Relaxed structures from a DFT study of F on O's site in Ga2O3 (R-3c)

They can include metastable forms, forms that only their symmetry keeps from distorting, and reference structures, such as a clean host or a free molecule. Many lattices were held, and may come from another functional.

A supercell with the defect (1 F, 32 Ga and 47 O atoms, charge +1), relaxed in r2SCAN:
80
Lattice="-4.9964 -8.6539 0 -9.9927 0 0 -4.9964 -2.8846 -8.9768" pbc="T T T"
Ga -9.992 -8.653 -8.679
Ga -14.973 -8.636 -8.684
Ga -12.49 -4.318 -8.667
Ga -7.519 -4.334 -8.706
O -14.012 -10.084 -7.855
O -16.729 -8.737 -7.891
O -9.234 -7.078 -7.857
O -11.509 -5.765 -7.852
O -6.5 -5.736 -7.851
O -9.242 -4.456 -7.854
O -6.789 -2.75 -7.874
O -11.732 -2.731 -7.851
O -9.001 -10.108 -7.828
O -11.727 -8.788 -7.843
O -14.226 -7.06 -7.846
O -14.218 -4.414 -7.813
Ga -5.084 -2.867 -7.103
Ga -12.483 -7.21 -7.027
Ga -7.489 -7.165 -7.033
Ga -9.983 -2.884 -7.031
Ga -17.411 -9.993 -6.54
Ga -12.499 -10.087 -6.434
Ga -14.969 -5.756 -6.423
Ga -9.996 -5.774 -6.44
O -10.709 -10.269 -5.621
O -15.749 -10.223 -5.619
O -13.247 -8.525 -5.604
O -8.238 -8.535 -5.623
O -15.966 -7.201 -5.614
O -10.97 -7.223 -5.605
O -13.232 -5.893 -5.599
O -8.249 -5.902 -5.617
O -10.755 -4.204 -5.603
O -5.715 -4.159 -5.6
F -13.344 -2.885 -5.611
O -8.474 -2.885 -5.61
Ga -14.993 -8.651 -4.781
Ga -9.973 -8.668 -4.797
Ga -7.503 -4.337 -4.787
Ga -12.415 -4.429 -4.682
Ga -12.486 -7.257 -4.188
Ga -7.487 -7.212 -4.194
Ga -9.983 -2.884 -4.19
Ga -5.084 -2.902 -4.118
O -11.497 -8.686 -3.372
O -6.513 -8.658 -3.371
O -9.227 -7.36 -3.375
O -14.229 -7.341 -3.363
O -6.733 -5.631 -3.376
O -9.016 -4.339 -3.368
O -4.005 -4.314 -3.395
O -11.73 -3.034 -3.37
O -4.228 -1.351 -3.406
O -9.244 -1.309 -3.366
O -11.735 -5.682 -3.328
O -6.787 -3.015 -3.345
Ga -2.497 -1.451 -2.554
Ga -9.977 -5.786 -2.537
Ga -4.996 -5.77 -2.543
Ga -7.519 -1.434 -2.515
Ga -15.004 -8.652 -1.953
Ga -9.996 -8.662 -1.956
Ga -12.482 -4.325 -1.902
Ga -7.505 -4.324 -1.938
O -13.258 -8.785 -1.12
O -8.258 -8.794 -1.142
O -10.742 -7.087 -1.128
O -5.756 -7.084 -1.112
O -13.482 -5.77 -1.121
O -8.477 -5.77 -1.121
O -10.741 -4.456 -1.117
O -5.753 -4.459 -1.133
O -3.267 -2.758 -1.125
O -8.26 -2.749 -1.102
O -10.98 -1.444 -1.122
O -5.984 -1.442 -1.121
Ga -12.482 -7.216 -0.342
Ga -7.506 -7.216 -0.306
Ga -9.997 -2.878 -0.288
Ga -5.011 -2.887 -0.291

A supercell with the defect (1 F, 64 Ga and 95 O atoms, charge +1), relaxed in r2SCAN:
160
Lattice="9.9927 -5.7693 -4.4884 0 11.5386 -4.4884 9.9927 5.7693 4.4884" pbc="T T T"
O 10.763 4.236 -7.817
O 10.985 7.197 -7.826
Ga 9.906 5.784 -7.103
Ga 12.57 7.31 -6.542
Ga 10.005 2.897 -6.429
Ga 7.483 7.218 -6.431
O 9.235 -1.574 -5.608
O 11.73 0.134 -5.611
O 9.016 1.454 -5.61
O 11.742 2.772 -5.599
O 9.276 4.498 -5.602
O 14.227 4.454 -5.602
O 6.517 5.769 -5.61
F 11.64 5.769 -5.611
O 9.276 7.041 -5.619
O 4.237 7.082 -5.608
O 14.227 7.085 -5.619
O 6.74 8.781 -5.602
O 11.742 8.767 -5.622
O 4.012 10.102 -5.604
O 9.016 10.084 -5.611
Ga 9.987 0.001 -4.786
Ga 7.483 4.32 -4.79
Ga 10.005 8.642 -4.792
Ga 4.993 8.654 -4.782
Ga 14.986 8.654 -4.782
Ga 12.569 4.229 -4.679
Ga 9.996 -2.883 -4.193
Ga 7.5 1.444 -4.194
Ga 12.487 1.412 -4.194
Ga 4.991 5.768 -4.192
Ga 15.004 5.772 -4.19
Ga 2.5 10.105 -4.19
Ga 7.502 10.09 -4.192
Ga 12.496 10.093 -4.189
Ga 17.467 10.081 -4.212
Ga 9.906 5.756 -4.117
O 8.26 -3.026 -3.353
O 5.758 -1.313 -3.361
O 10.751 -1.313 -3.368
O 8.48 0 -3.366
O 13.481 0 -3.366
O 5.758 1.313 -3.372
O 10.751 1.313 -3.365
O 15.748 1.312 -3.362
O 8.261 3.026 -3.38
O 5.974 4.322 -3.372
O 10.985 4.342 -3.395
O 15.973 4.325 -3.363
O 3.252 5.641 -3.368
O 8.203 5.641 -3.35
O 13.255 5.621 -3.37
O 5.744 7.343 -3.363
O 10.763 7.303 -3.404
O 15.751 7.344 -3.37
O 0.76 7.36 -3.362
O 8.486 8.636 -3.375
O 13.471 8.644 -3.371
O 3.478 8.664 -3.362
O 18.478 8.672 -3.358
O 10.753 9.948 -3.371
O 5.758 9.964 -3.363
O 15.737 9.965 -3.369
O 3.262 11.687 -3.362
O 8.256 11.664 -3.366
O 13.244 11.667 -3.365
O 18.196 11.667 -3.382
O 10.975 12.978 -3.365
O 15.967 12.986 -3.361
O 13.25 2.978 -3.328
Ga 4.992 2.884 -2.553
Ga 7.5 -1.444 -2.539
Ga 12.486 -1.412 -2.539
Ga 9.996 2.884 -2.539
Ga 15.007 2.878 -2.52
Ga 2.503 7.215 -2.543
Ga 7.474 7.226 -2.52
Ga 12.493 7.203 -2.542
Ga 17.495 7.218 -2.541
Ga 5.011 11.536 -2.542
Ga 9.996 11.532 -2.541
Ga 14.984 11.54 -2.54
Ga 5.005 -0.006 -1.952
Ga 2.499 4.333 -1.955
Ga 4.994 8.654 -1.951
Ga 14.986 8.653 -1.951
Ga 7.499 12.98 -1.951
Ga 9.987 -0.001 -1.947
Ga 14.991 -0.001 -1.947
Ga 7.484 4.324 -1.942
Ga 12.499 4.327 -1.898
Ga 17.49 4.333 -1.948
Ga 9.988 8.655 -1.949
Ga 12.487 12.985 -1.943
O 14.002 -1.446 -1.126
O 1.735 -0.13 -1.12
O 6.743 -0.135 -1.122
O 11.73 -0.134 -1.122
O 16.728 -0.132 -1.129
O 4.246 1.572 -1.133
O 9.235 1.574 -1.124
O 14.234 1.569 -1.112
O 19.231 1.569 -1.108
O 1.512 2.885 -1.122
O 6.515 2.878 -1.128
O 11.505 2.884 -1.122
O 16.507 2.891 -1.117
O 4.241 4.2 -1.132
O 9.238 4.2 -1.136
O 14.239 4.198 -1.112
O 6.735 5.901 -1.115
O 11.728 5.899 -1.125
O 16.736 5.905 -1.122
O 4.009 7.215 -1.118
O 9.012 7.209 -1.129
O 14.005 7.206 -1.128
O 6.734 8.526 -1.12
O 11.729 8.516 -1.134
O 16.733 8.527 -1.131
O 9.234 10.226 -1.126
O 14.229 10.226 -1.124
O 6.508 11.539 -1.122
O 11.504 11.539 -1.122
O 9.234 12.851 -1.118
O 6.734 14.551 -1.124
O 11.729 14.561 -1.11
O 9.012 15.868 -1.115
Ga 2.506 1.442 -0.347
Ga 7.498 1.436 -0.296
Ga 12.492 1.437 -0.289
Ga 17.477 1.445 -0.302
Ga 4.998 5.77 -0.297
Ga 9.987 5.769 -0.291
Ga 14.998 5.775 -0.292
Ga 7.499 10.097 -0.293
Ga 12.487 10.092 -0.302
Ga 9.988 14.422 -0.295
Ga 5.014 2.891 0.276
Ga 9.992 2.882 0.298
Ga 14.985 2.886 0.309
Ga 7.493 7.212 0.303
Ga 12.49 7.21 0.294
Ga 9.996 11.546 0.297
O 5.98 1.445 1.118
O 3.258 2.791 1.083
O 8.253 2.755 1.121
O 13.243 2.756 1.128
O 5.755 4.457 1.118
O 10.75 4.457 1.121
O 8.479 5.769 1.122
O 13.473 5.769 1.122
O 10.75 7.082 1.124
O 8.253 8.783 1.123
O 13.242 8.783 1.116
O 10.975 10.099 1.121
O 8.256 11.413 1.122
Ga 7.493 4.326 1.942
Ga 9.992 8.656 1.946
Ga 12.49 4.329 1.951
Ga 9.987 5.769 2.535

A supercell with the defect (1 F, 32 Ga and 47 O atoms, charge +1), relaxed in HSE06:
80
Lattice="-4.9859 -8.6358 0 -9.9717 0 0 -4.9859 -2.8786 -8.9693" pbc="T T T"
Ga -14.94 -8.617 -8.673
Ga -9.971 -8.634 -8.667
Ga -12.464 -4.308 -8.654
Ga -7.503 -4.324 -8.696
O -16.692 -8.715 -7.884
O -9.213 -7.064 -7.851
O -6.772 -2.745 -7.87
O -13.984 -10.062 -7.849
O -8.983 -10.086 -7.822
O -11.7 -8.767 -7.837
O -14.194 -7.046 -7.838
O -11.487 -5.752 -7.844
O -6.489 -5.723 -7.845
O -14.188 -4.401 -7.806
O -9.221 -4.444 -7.847
O -11.705 -2.726 -7.846
Ga -5.073 -2.859 -7.103
Ga -12.456 -7.195 -7.025
Ga -7.473 -7.147 -7.031
Ga -9.961 -2.878 -7.029
Ga -17.37 -9.967 -6.537
Ga -12.472 -10.066 -6.425
Ga -9.975 -5.761 -6.43
Ga -14.935 -5.742 -6.412
O -15.715 -10.199 -5.617
O -10.687 -10.246 -5.618
O -13.219 -8.51 -5.599
O -8.22 -8.519 -5.619
O -15.929 -7.185 -5.609
O -10.943 -7.209 -5.601
O -13.204 -5.878 -5.593
O -8.232 -5.887 -5.613
O -10.732 -4.199 -5.596
O -5.704 -4.151 -5.594
F -13.31 -2.879 -5.606
O -8.453 -2.879 -5.605
Ga -9.95 -8.651 -4.799
Ga -14.961 -8.632 -4.782
Ga -7.487 -4.328 -4.787
Ga -12.384 -4.425 -4.675
Ga -12.459 -7.245 -4.181
Ga -7.47 -7.198 -4.186
Ga -9.961 -2.878 -4.182
Ga -5.074 -2.897 -4.109
O -11.475 -8.669 -3.367
O -6.501 -8.64 -3.369
O -14.198 -7.325 -3.36
O -9.206 -7.343 -3.373
O -6.716 -5.622 -3.374
O -8.998 -4.33 -3.364
O -3.998 -4.306 -3.392
O -11.703 -3.027 -3.366
O -4.219 -1.351 -3.404
O -9.223 -1.309 -3.364
O -11.708 -5.674 -3.326
O -6.77 -3.007 -3.341
Ga -2.492 -1.448 -2.557
Ga -9.955 -5.775 -2.539
Ga -4.985 -5.758 -2.545
Ga -7.503 -1.432 -2.516
Ga -9.975 -8.645 -1.951
Ga -14.973 -8.635 -1.948
Ga -12.455 -4.315 -1.893
Ga -7.489 -4.314 -1.932
O -13.231 -8.764 -1.119
O -8.242 -8.774 -1.142
O -10.721 -7.074 -1.128
O -5.744 -7.071 -1.112
O -13.45 -5.758 -1.12
O -8.457 -5.757 -1.12
O -10.719 -4.444 -1.114
O -5.742 -4.447 -1.132
O -3.261 -2.754 -1.124
O -8.244 -2.745 -1.1
O -10.954 -1.441 -1.121
O -5.968 -1.439 -1.12
Ga -12.456 -7.201 -0.35
Ga -7.489 -7.201 -0.311
Ga -9.976 -2.871 -0.291
Ga -5.001 -2.881 -0.295

A supercell with the defect (1 F, 32 Ga and 47 O atoms, charge +1), relaxed in PBEsol:
80
Lattice="-5.0039 -8.667 0 -10.0078 0 0 -5.0039 -2.889 -8.9679" pbc="T T T"
Ga -10.006 -8.665 -8.661
Ga -14.994 -8.649 -8.667
Ga -7.529 -4.34 -8.69
Ga -12.508 -4.324 -8.65
O -16.755 -8.749 -7.886
O -6.799 -2.752 -7.866
O -14.03 -10.099 -7.848
O -9.011 -10.124 -7.822
O -11.744 -8.802 -7.835
O -14.248 -7.068 -7.837
O -9.25 -7.085 -7.85
O -11.524 -5.773 -7.844
O -6.507 -5.744 -7.844
O -9.256 -4.463 -7.846
O -14.24 -4.422 -7.805
O -11.749 -2.732 -7.845
Ga -5.09 -2.871 -7.105
Ga -12.501 -7.221 -7.028
Ga -7.501 -7.174 -7.034
Ga -9.997 -2.888 -7.033
Ga -17.434 -10.005 -6.531
Ga -12.516 -10.103 -6.419
Ga -14.99 -5.764 -6.407
Ga -10.011 -5.782 -6.425
O -10.724 -10.287 -5.616
O -15.77 -10.241 -5.615
O -13.266 -8.537 -5.599
O -8.249 -8.546 -5.619
O -15.992 -7.211 -5.608
O -10.988 -7.234 -5.599
O -13.25 -5.905 -5.592
O -8.259 -5.913 -5.612
O -10.77 -4.209 -5.596
O -5.724 -4.164 -5.595
F -13.367 -2.889 -5.605
O -8.488 -2.889 -5.604
Ga -15.015 -8.664 -4.785
Ga -9.987 -8.682 -4.802
Ga -7.513 -4.343 -4.791
Ga -12.431 -4.439 -4.679
Ga -12.504 -7.27 -4.176
Ga -7.497 -7.223 -4.181
Ga -9.997 -2.889 -4.177
Ga -5.09 -2.906 -4.105
O -11.512 -8.7 -3.369
O -6.52 -8.672 -3.369
O -14.251 -7.354 -3.359
O -9.241 -7.372 -3.372
O -6.744 -5.637 -3.373
O -9.026 -4.346 -3.364
O -4.008 -4.32 -3.391
O -11.746 -3.041 -3.365
O -4.236 -1.351 -3.403
O -9.259 -1.309 -3.363
O -11.754 -5.691 -3.321
O -6.797 -3.021 -3.342
Ga -2.501 -1.454 -2.56
Ga -9.991 -5.796 -2.542
Ga -5.003 -5.778 -2.549
Ga -7.53 -1.437 -2.52
Ga -15.027 -8.666 -1.943
Ga -10.01 -8.676 -1.947
Ga -12.5 -4.331 -1.889
Ga -7.515 -4.33 -1.928
O -13.277 -8.801 -1.119
O -8.268 -8.81 -1.142
O -10.756 -7.097 -1.128
O -5.763 -7.093 -1.111
O -13.504 -5.778 -1.12
O -8.491 -5.778 -1.12
O -10.754 -4.464 -1.116
O -5.76 -4.468 -1.132
O -8.271 -2.752 -1.101
O -3.271 -2.761 -1.124
O -10.998 -1.446 -1.12
O -5.994 -1.444 -1.119
Ga -12.5 -7.227 -0.354
Ga -7.516 -7.226 -0.314
Ga -10.011 -2.881 -0.295
Ga -5.019 -2.891 -0.299
